Relaxed structures: In3As2Sb

Biaxial strain was applied to In3As2Sb in the (010) plane. Positive strain is tensile. Indices refer to the conventional cell of the ordered crystal (Cm). On the cubic axes of the simpler crystal in which As and Sb aren't told apart, (010) is of the type {110}. The atoms and the rest of the lattice relaxed, so that the only stress is the imposed one.

In3As2Sb (P1), relaxed in LDA (CP2K):
12
Lattice="-0.0001 -0.0009 4.3775 0.0049 -7.5753 0 10.7068 3.8061 -2.19" pbc="T T T"
In 0.744 -5.07 0
Sb 3.529 -5.064 -0.001
Sb 7.157 -2.49 0
In 4.382 -2.433 -0.001
In 8.118 0.109 -0.001
In 8.078 -3.887 2.188
As 0.024 -3.742 2.189
In 0.909 -1.228 2.189
As 3.543 -1.232 2.188
In 4.55 1.188 2.188
As 7.18 1.237 2.188
As 10.698 3.769 2.188

In3As2Sb (P1), +0.75% biaxial strain in the (010) plane, relaxed in r2SCAN (VASP):
12
Lattice="0 -0.0007 4.4048 0.0093 -7.7298 -0.0004 10.9168 3.8775 -2.203" pbc="T T T"
In 0.764 -5.175 -0.001
Sb 3.6 -5.164 0
In 4.471 -2.488 -0.001
Sb 7.297 -2.541 -0.001
In 8.28 0.103 -0.001
In 8.251 -3.978 2.201
As 0.016 -3.815 2.202
In 0.93 -1.26 2.202
As 3.609 -1.254 2.202
In 4.646 1.2 2.202
As 7.321 1.267 2.202
As 10.908 3.846 2.202

In3As2Sb (P1), +0.75% biaxial strain in the (010) plane, relaxed in PBEsol (VASP) (doubtful: it relaxed to a cell whose proportions differ from the given one's by over 8%):
12
Lattice="-0.0001 -0.0009 4.3871 0.0057 -7.6954 -0.0001 10.8723 3.8654 -2.1948" pbc="T T T"
In 0.758 -5.154 -0.001
Sb 3.58 -5.139 -0.001
In 4.452 -2.477 0
Sb 7.265 -2.524 0
In 8.247 0.106 -0.001
In 8.21 -3.957 2.193
As 0.019 -3.797 2.193
In 0.926 -1.253 2.194
As 3.594 -1.246 2.193
In 4.626 1.198 2.193
As 7.289 1.263 2.193
As 10.86 3.833 2.193

In3As2Sb (P1), +0.75% biaxial strain in the (010) plane, relaxed in LDA (CP2K):
12
Lattice="-0.0002 -0.0009 4.3536 0.0065 -7.6337 0 10.7882 3.8332 -2.1781" pbc="T T T"
In 0.756 -5.112 0
Sb 3.554 -5.098 -0.001
In 4.422 -2.459 -0.001
Sb 7.21 -2.505 0
In 8.181 0.103 -0.001
In 8.146 -3.923 2.176
As 0.018 -3.768 2.177
In 0.919 -1.244 2.177
As 3.567 -1.238 2.176
In 4.586 1.19 2.176
As 7.231 1.253 2.176
As 10.777 3.802 2.176

In3As2Sb (P1), +1.5% biaxial strain in the (010) plane, relaxed in r2SCAN (VASP):
12
Lattice="0 -0.0007 4.3843 0.0094 -7.7873 -0.0004 10.9981 3.9063 -2.1929" pbc="T T T"
In 0.775 -5.217 0
Sb 3.624 -5.197 -0.001
Sb 7.349 -2.555 -0.001
In 4.51 -2.512 -0.001
In 8.342 0.099 -0.001
In 8.317 -4.012 2.191
As 0.01 -3.84 2.192
In 0.939 -1.275 2.192
As 3.633 -1.26 2.192
In 4.681 1.204 2.192
As 7.372 1.283 2.192
As 10.986 3.879 2.191

In3As2Sb (P1), +1.5% biaxial strain in the (010) plane, relaxed in PBEsol (VASP) (doubtful: it relaxed to a cell whose proportions differ from the given one's by over 8%):
12
Lattice="-0.0002 -0.0009 4.366 0.0057 -7.7527 -0.0001 10.9532 3.8941 -2.1843" pbc="T T T"
In 0.769 -5.196 -0.001
Sb 3.605 -5.172 -0.001
In 4.491 -2.5 0
Sb 7.316 -2.539 0
In 8.309 0.101 -0.001
In 8.276 -3.99 2.182
As 0.013 -3.823 2.182
In 0.935 -1.268 2.183
As 3.618 -1.252 2.183
In 4.662 1.202 2.181
As 7.339 1.279 2.182
As 10.939 3.867 2.182

In3As2Sb (P1), +1.5% biaxial strain in the (010) plane, relaxed in LDA (CP2K):
12
Lattice="-0.0002 -0.0009 4.3323 0.0065 -7.6905 0 10.8686 3.8618 -2.1676" pbc="T T T"
In 0.768 -5.153 0
Sb 3.579 -5.13 -0.001
In 4.46 -2.483 -0.001
Sb 7.261 -2.52 -0.001
In 8.242 0.098 -0.001
In 8.212 -3.956 2.165
As 0.012 -3.793 2.166
In 0.928 -1.259 2.166
As 3.591 -1.243 2.166
In 4.622 1.194 2.165
As 7.281 1.269 2.165
As 10.855 3.835 2.165

In3As2Sb (P1), +2.25% biaxial strain in the (010) plane, relaxed in r2SCAN (VASP):
12
Lattice="0 -0.0007 4.3655 0.0095 -7.8449 -0.0004 11.0794 3.9352 -2.1836" pbc="T T T"
In 0.786 -5.257 0
Sb 3.65 -5.231 -0.001
Sb 7.402 -2.571 -0.001
In 4.548 -2.535 0
In 8.404 0.095 -0.001
In 8.382 -4.045 2.182
As 0.004 -3.866 2.183
In 0.947 -1.288 2.182
As 3.657 -1.266 2.183
In 4.717 1.208 2.182
As 7.423 1.298 2.182
As 11.065 3.912 2.182

In3As2Sb (P1), +2.25% biaxial strain in the (010) plane, relaxed in PBEsol (VASP) (doubtful: it relaxed to a cell whose proportions differ from the given one's by over 8%):
12
Lattice="-0.0002 -0.0009 4.3462 0.0058 -7.81 0 11.0342 3.9229 -2.1747" pbc="T T T"
In 0.78 -5.234 0
Sb 3.63 -5.206 -0.001
Sb 7.368 -2.555 -0.001
In 4.529 -2.525 0.001
In 8.37 0.097 -0.001
In 8.343 -4.024 2.171
As 0.006 -3.847 2.173
In 0.944 -1.28 2.173
As 3.642 -1.259 2.174
In 4.698 1.204 2.171
As 7.39 1.294 2.172
As 11.018 3.902 2.171

In3As2Sb (P1), +2.25% biaxial strain in the (010) plane, relaxed in LDA (CP2K):
12
Lattice="-0.0003 -0.001 4.3125 0.0066 -7.7473 0 10.9489 3.8903 -2.1578" pbc="T T T"
In 0.779 -5.194 0
Sb 3.604 -5.164 0
In 4.497 -2.506 -0.001
Sb 7.312 -2.535 -0.001
In 8.304 0.094 -0.001
In 8.277 -3.988 2.155
As 0.006 -3.818 2.156
In 0.937 -1.273 2.156
As 3.615 -1.249 2.156
In 4.658 1.198 2.155
As 7.331 1.285 2.155
As 10.932 3.868 2.155

In3As2Sb (P1), +2.25% biaxial strain in the (010) plane, other dimensions held, relaxed in r2SCAN (VASP):
12
Lattice="0 -0.0008 4.4263 0.0095 -7.8449 -0.0003 11.0794 3.9352 -2.214" pbc="T T T"
In 0.783 -5.252 -0.001
Sb 3.655 -5.237 0
Sb 7.406 -2.578 -0.001
In 4.544 -2.529 -0.001
In 8.4 0.099 0
In 8.378 -4.039 2.212
As 0.006 -3.872 2.213
In 0.944 -1.284 2.213
As 3.661 -1.271 2.212
In 4.713 1.214 2.213
As 7.427 1.293 2.213
As 11.069 3.908 2.212

In3As2Sb (P1), +2.25% biaxial strain in the (010) plane, other dimensions held, relaxed in PBEsol (VASP) (doubtful: it relaxed to a cell whose proportions differ from the given one's by over 8%):
12
Lattice="-0.0002 -0.0009 4.4095 0.0058 -7.81 -0.0001 11.0342 3.9229 -2.2062" pbc="T T T"
In 0.777 -5.228 -0.001
Sb 3.636 -5.212 0
Sb 7.373 -2.562 0
In 4.525 -2.518 -0.002
In 8.365 0.101 0
In 8.339 -4.018 2.204
As 0.008 -3.852 2.204
In 0.939 -1.276 2.204
As 3.646 -1.264 2.203
In 4.693 1.211 2.205
As 7.395 1.289 2.205
As 11.022 3.897 2.203

In3As2Sb (P1), +2.25% biaxial strain in the (010) plane, other dimensions held, relaxed in LDA (CP2K):
12
Lattice="-0.0001 -0.001 4.3773 0.0066 -7.7473 0 10.9488 3.8903 -2.19" pbc="T T T"
In 0.776 -5.188 0
Sb 3.61 -5.169 0
In 4.493 -2.499 -0.001
Sb 7.317 -2.543 -0.001
In 8.298 0.099 -0.001
In 8.273 -3.982 2.188
As 0.008 -3.825 2.189
In 0.932 -1.269 2.188
As 3.619 -1.254 2.188
In 4.653 1.205 2.188
As 7.336 1.279 2.188
As 10.937 3.863 2.187
